Relaxed structures: Zr6Ti4CuAg

In Zr6Ti4CuAg, every Cu atom was replaced by Mg, Zn, Pd or Au. Each began in the structure of Zr6Ti4CuAg, and the atoms and the lattice relaxed within its symmetry.

Zr6Ti4CuAg (I4/mmm), relaxed in SCAN+rVV10 (VASP):
{"group": "I4/mmm", "cell": {"a": 4.374, "c": 24.487}, "sites": [["Ag", "2a", 0, 0, 0], ["Cu", "2b", 0, 0, 0.5], ["Ti", "4e", 0, 0, 0.1625], ["Ti", "4e", 0, 0, 0.3372], ["Zr", "4d", 0, 0.5, 0.25], ["Zr", "8g", 0, 0.5, 0.0793]]}

Zr6Ti4CuAg (I4/mmm), relaxed in r2SCAN+rVV10 (our DFT code):
{"group": "I4/mmm", "cell": {"a": 4.379, "c": 24.526}, "sites": [["Ag", "2a", 0, 0, 0], ["Cu", "2b", 0, 0, 0.5], ["Ti", "4e", 0, 0, 0.1629], ["Ti", "4e", 0, 0, 0.3369], ["Zr", "4d", 0, 0.5, 0.25], ["Zr", "8g", 0, 0.5, 0.0801]]}

Zr6Ti4MgAg (I4/mmm), relaxed in PBEsol (our DFT code):
{"group": "I4/mmm", "cell": {"a": 4.256, "c": 26.18}, "sites": [["Ag", "2a", 0, 0, 0], ["Mg", "2b", 0, 0, 0.5], ["Ti", "4e", 0, 0, 0.1678], ["Ti", "4e", 0, 0, 0.3322], ["Zr", "4d", 0, 0.5, 0.25], ["Zr", "8g", 0, 0.5, 0.0892]]}

Zr6Ti4MgAg (I4/mmm), relaxed in r2SCAN+rVV10 (our DFT code):
{"group": "I4/mmm", "cell": {"a": 4.297, "c": 26.445}, "sites": [["Ag", "2a", 0, 0, 0], ["Mg", "2b", 0, 0, 0.5], ["Ti", "4e", 0, 0, 0.1669], ["Ti", "4e", 0, 0, 0.3332], ["Zr", "4d", 0, 0.5, 0.25], ["Zr", "8g", 0, 0.5, 0.0886]]}

Zr6Ti4MgAg (I4/mmm), relaxed in HISS (our DFT code):
{"group": "I4/mmm", "cell": {"a": 4.332, "c": 26.527}, "sites": [["Ag", "2a", 0, 0, 0], ["Mg", "2b", 0, 0, 0.5], ["Ti", "4e", 0, 0, 0.1664], ["Ti", "4e", 0, 0, 0.3339], ["Zr", "4d", 0, 0.5, 0.25], ["Zr", "8g", 0, 0.5, 0.0893]]}

Zr6Ti4ZnAg (I4/mmm), relaxed in PBEsol (our DFT code):
{"group": "I4/mmm", "cell": {"a": 4.295, "c": 25.01}, "sites": [["Ag", "2a", 0, 0, 0], ["Ti", "4e", 0, 0, 0.1653], ["Ti", "4e", 0, 0, 0.3341], ["Zn", "2b", 0, 0, 0.5], ["Zr", "4d", 0, 0.5, 0.25], ["Zr", "8g", 0, 0.5, 0.0831]]}

Zr6Ti4ZnAg (I4/mmm), relaxed in r2SCAN+rVV10 (our DFT code):
{"group": "I4/mmm", "cell": {"a": 4.342, "c": 25.206}, "sites": [["Ag", "2a", 0, 0, 0], ["Ti", "4e", 0, 0, 0.1641], ["Ti", "4e", 0, 0, 0.3353], ["Zn", "2b", 0, 0, 0.5], ["Zr", "4d", 0, 0.5, 0.25], ["Zr", "8g", 0, 0.5, 0.0823]]}

Zr6Ti4ZnAg (I4/mmm), relaxed in HISS (our DFT code):
{"group": "I4/mmm", "cell": {"a": 4.387, "c": 25.206}, "sites": [["Ag", "2a", 0, 0, 0], ["Ti", "4e", 0, 0, 0.163], ["Ti", "4e", 0, 0, 0.3365], ["Zn", "2b", 0, 0, 0.5], ["Zr", "4d", 0, 0.5, 0.25], ["Zr", "8g", 0, 0.5, 0.0826]]}

Zr6Ti4AgPd (I4/mmm), relaxed in PBEsol (our DFT code):
{"group": "I4/mmm", "cell": {"a": 4.369, "c": 24.142}, "sites": [["Ag", "2a", 0, 0, 0], ["Pd", "2b", 0, 0, 0.5], ["Ti", "4e", 0, 0, 0.1641], ["Ti", "4e", 0, 0, 0.3355], ["Zr", "4d", 0, 0.5, 0.25], ["Zr", "8g", 0, 0.5, 0.0816]]}

Zr6Ti4AgPd (I4/mmm), relaxed in r2SCAN+rVV10 (our DFT code):
{"group": "I4/mmm", "cell": {"a": 4.401, "c": 24.44}, "sites": [["Ag", "2a", 0, 0, 0], ["Pd", "2b", 0, 0, 0.5], ["Ti", "4e", 0, 0, 0.1631], ["Ti", "4e", 0, 0, 0.3364], ["Zr", "4d", 0, 0.5, 0.25], ["Zr", "8g", 0, 0.5, 0.0811]]}

Zr6Ti4AgPd (I4/mmm), relaxed in HISS (our DFT code):
{"group": "I4/mmm", "cell": {"a": 4.399, "c": 24.894}, "sites": [["Ag", "2a", 0, 0, 0], ["Pd", "2b", 0, 0, 0.5], ["Ti", "4e", 0, 0, 0.1615], ["Ti", "4e", 0, 0, 0.3378], ["Zr", "4d", 0, 0.5, 0.25], ["Zr", "8g", 0, 0.5, 0.0813]]}

Zr6Ti4AgAu (I4/mmm), relaxed in PBEsol (our DFT code):
{"group": "I4/mmm", "cell": {"a": 4.35, "c": 24.583}, "sites": [["Ag", "2a", 0, 0, 0], ["Au", "2b", 0, 0, 0.5], ["Ti", "4e", 0, 0, 0.1655], ["Ti", "4e", 0, 0, 0.334], ["Zr", "4d", 0, 0.5, 0.25], ["Zr", "8g", 0, 0.5, 0.0839]]}

Zr6Ti4AgAu (I4/mmm), relaxed in SCAN+rVV10 (VASP):
{"group": "I4/mmm", "cell": {"a": 4.386, "c": 24.781}, "sites": [["Ag", "2a", 0, 0, 0], ["Au", "2b", 0, 0, 0.5], ["Ti", "4e", 0, 0, 0.1637], ["Ti", "4e", 0, 0, 0.3356], ["Zr", "4d", 0, 0.5, 0.25], ["Zr", "8g", 0, 0.5, 0.0818]]}

Zr6Ti4AgAu (I4/mmm), relaxed in r2SCAN+rVV10 (our DFT code):
{"group": "I4/mmm", "cell": {"a": 4.386, "c": 24.886}, "sites": [["Ag", "2a", 0, 0, 0], ["Au", "2b", 0, 0, 0.5], ["Ti", "4e", 0, 0, 0.1643], ["Ti", "4e", 0, 0, 0.3351], ["Zr", "4d", 0, 0.5, 0.25], ["Zr", "8g", 0, 0.5, 0.0831]]}

Zr6Ti4AgAu (I4/mmm), relaxed in HSE06 (our DFT code):
{"group": "I4/mmm", "cell": {"a": 4.387, "c": 25.205}, "sites": [["Ag", "2a", 0, 0, 0], ["Au", "2b", 0, 0, 0.5], ["Ti", "4e", 0, 0, 0.163], ["Ti", "4e", 0, 0, 0.3363], ["Zr", "4d", 0, 0.5, 0.25], ["Zr", "8g", 0, 0.5, 0.0832]]}

Zr6Ti4AgAu (I4/mmm), relaxed in HISS (our DFT code):
{"group": "I4/mmm", "cell": {"a": 4.401, "c": 25.175}, "sites": [["Ag", "2a", 0, 0, 0], ["Au", "2b", 0, 0, 0.5], ["Ti", "4e", 0, 0, 0.1625], ["Ti", "4e", 0, 0, 0.3366], ["Zr", "4d", 0, 0.5, 0.25], ["Zr", "8g", 0, 0.5, 0.0828]]}
